Fe3Ir4 (I4/mmm)

The starting structure is a calculated one from the Alexandria database (agm005486301).

Method
PBEsol: plane-wave DFT (VASP), gave the structure
MACE-MPA-0: machine-learned potential, relaxed for itself
r2SCAN: meta-GGA DFT (VASP), at the PBEsol geometry

Computing times, on virtual CPUs of a shared Intel Xeon server
Method | k-points | One run
PBEsol (VASP) | 14×14×14 | not given
r2SCAN (VASP) | 14×14×14 | not given
MACE-MPA-0 | n/a | under 1 s on 1 CPU
PBEsol+DMFT (w2dynamics) | 14×14×14 | 15 min on 8 CPUs
One run is the wall time to compute the 7-atom cell from scratch, at fixed geometry with those k-points, plus any analysis of its bands, orbitals and charges, which differs between methods. DMFT's k-points and times are for primitive cells, which can have fewer atoms, and one run covers its bands and all the iterations of its loop.

The density of states is a broadened average over interpolated bands, and can be 20% or more from the value at the Fermi level itself. The spins were started parallel, and another order may lie lower.

Properties
Formation energy (eV/atom): PBEsol gives 0.006, MACE-MPA-0 gives 0.006
Spin moment per atom (μB): PBEsol gives 0.93, r2SCAN gives 1.23
Volume per atom (Å³): PBEsol gives 12.80, MACE-MPA-0 gives 13.40
Bulk modulus (GPa): MACE-MPA-0 gives 219
Density of states at E_F (states/eV per atom): PBEsol gives 1.15, r2SCAN gives 0.87

It has no band gap in PBEsol, and the states at the Fermi level are mainly Fe d and Ir d. In Quantum ESPRESSO, PBEsol converged to another spin state. Dynamical mean-field theory (PBEsol+DMFT in w2dynamics; U = 6.6 eV and J = 0.82 eV on Fe d) describes the paramagnet at 600 K. Such results depend on U and J. The paramagnet is a metal whose quasiparticles are damped, so its mass enhancement is rough. It has a mass enhancement of 2.4 and unscreened d moments of up to 1.4 μB.

Stability
At 0 K, MACE-MPA-0 finds no imaginary vibration at the zone centre.

Structure
data_Fe3Ir4
_symmetry_space_group_name_H-M 'I4/mmm'
_symmetry_Int_Tables_number 139
_cell_length_a 2.686
_cell_length_b 2.686
_cell_length_c 24.852
_cell_angle_alpha 90
_cell_angle_beta 90
_cell_angle_gamma 90
loop_
_atom_site_label
_atom_site_fract_x
_atom_site_fract_y
_atom_site_fract_z
Fe1 0 0 0
Fe2 0 0 0.2816
Ir1 0 0 0.1489
Ir2 0 0 0.4294